Crystal record: GeSn3TeSe3 (Immm)

This crystal was derived from PbSn3Te4 (Cmmm) by replacing 75% of the Te by Se in an ordered pattern, then replacing Pb by Ge, then rearranging the Se and Te atoms into a pattern of space group Immm.

Method
Structure relaxed by r2SCAN in the program VASP. Relaxed separately: PBEsol (VASP) and the machine-learned potential PET-OMAD-S.

Computing times, on virtual CPUs of a shared Intel Xeon server
Method | k-points | One run
r2SCAN (VASP) | 4×4×4 | not given
r2SCAN (GPAW) | 4×4×4 | 8.2 min on 8 CPUs
PBEsol (VASP) | 4×4×4 | not given
HSE06 (VASP) | 2×2×2 | not given
M06-SX (VASP) | 2×2×2 | not given
PET-OMAD-S | n/a | under 1 s on 1 CPU
One run is the wall time to compute the 16-atom cell from scratch, at fixed geometry with those k-points, plus any analysis of its bands, orbitals and charges, which differs between methods.

A machine-learned potential finds that this structure, once disturbed, distorts and gains at least 10 meV per atom.

Properties
Method | Formation energy (eV/atom) | Volume per atom (Å³)
r2SCAN | −0.291 | 27.75
PBEsol | −0.341 | 26.22
PET-OMAD-S | −0.342 | 26.24

It has no band gap in r2SCAN.

Stability
At 0 K, PET-OMAD-S finds it unstable, with imaginary vibration at the zone centre (down to 77i cm⁻¹). In r2SCAN another ordering, of space group Amm2, lies 9 meV/atom lower.

Structure
The crystal is orthorhombic (Immm). Its primitive cell in POSCAR format:
GeSn3TeSe3
1.0
0 0 -8.5346
-4.3012 -6.0477 -4.2673
-4.3012 6.0477 -4.2673
Sn Se Te Ge
6 6 2 2
Direct
0.4902 0.517 0.517
0.9759 0.517 0.517
0.9698 0.5357 0.0247
0.4963 0.4982 0.0092
0.9698 0.0247 0.5357
0.4963 0.0092 0.4982
0.9569 0.7931 0.7931
0.5092 0.2408 0.2408
0.494 0.7724 0.2615
0.9721 0.7724 0.2615
0.494 0.2615 0.7724
0.9721 0.2615 0.7724
0.4766 0.7734 0.7734
0.9895 0.2605 0.2605
0.9485 0.017 0.017
0.5176 0.017 0.017

Ge has 4 Se at 2.66 to 2.96 and 2 Te at 3.21 Å.